Crystal record: BeZnSn2P2As2 (P1)

BeZnSn2P2As2 was derived from BeGePAs (Cc) by replacing 50% of the Be by Zn in an ordered pattern, then replacing Ge by Sn.

Method
We optimised the atoms and lattice with plane-wave HSE06 in our DFT code. We then ran r2SCAN+SOC (our DFT code) on the result. For comparison we relaxed it with r2SCAN (our DFT code) and the machine-learned potential PET-OMat-S.

Computing times, on virtual CPUs of a shared AMD EPYC server
Method | k-points | One run
HSE06 (our DFT code) | 8×8×7 | 95 s on 12 CPUs
HSE06 (VASP) | 3×3×3 | not given
r2SCAN (our DFT code) | 8×8×7 | 4 min on 2 CPUs
r2SCAN+SOC (our DFT code) | 8×8×7 | 9.8 min on 6 CPUs
mTASK (VASP) | 8×8×7 | not given
DD-r2SCANH (our DFT code) | 5×5×4 | 3.9 min on 4 CPUs
PET-OMat-S | n/a | under 1 s on 1 CPU
One run is the wall time to compute the 8-atom cell from scratch, at fixed geometry with those k-points, plus any analysis of its bands, orbitals and charges, which differs between methods. One run of DD-r2SCANH (our DFT code) leaves out the run for its permittivity. Semilocal runs correct the energies, forces and stresses of HSE06 (VASP) for a coarse k-mesh, and a single run's time leaves them out.

The formation energy's elemental references include orthorhombic P.

Structure
The crystal is triclinic (P1). Its primitive cell in fractional coordinates:
a, b, c = 5.626, 5.627, 6.929 Å; α, β, γ = 113.9°, 114.14°, 90.01°
Zn 0.8665 0.1361 0.9999
Be 0.1346 0.8663 0.4999
P 0.7973 0.5294 0.2624
P 0.4871 0.7842 0.7374
Sn 0.634 0.3918 0.5
Sn 0.392 0.635 0.0001
As 0.0181 0.2137 0.7388
As 0.2255 0.9985 0.2615

Be has 2 As at 2.29 and 2 P at 2.19 to 2.20 Å; Zn has 2 As at 2.47 and 2 P at 2.38 to 2.39 Å; Sn has 2 As at 2.59 to 2.62 and 2 P at 2.52 to 2.54 Å.

Stability
At 0 K, PET-OMat-S finds no imaginary vibration in a supercell of 64 atoms.

Properties
Band gap (eV): HSE06 gives 1.50, r2SCAN gives 1.10, r2SCAN+SOC gives 1.06
Formation energy (eV/atom): HSE06 gives −0.262, r2SCAN gives −0.267, PET-OMat-S gives −0.200
Volume per atom (Å³): HSE06 gives 22.42, r2SCAN gives 22.41, PET-OMat-S gives 22.97
Bulk modulus (GPa): PET-OMat-S gives 62
Harmonic-mean hole mass (m_e): r2SCAN gives 0.20, r2SCAN+SOC gives 0.18

In HSE06 the gap is nearly direct; the valence edge is mainly As p and P p.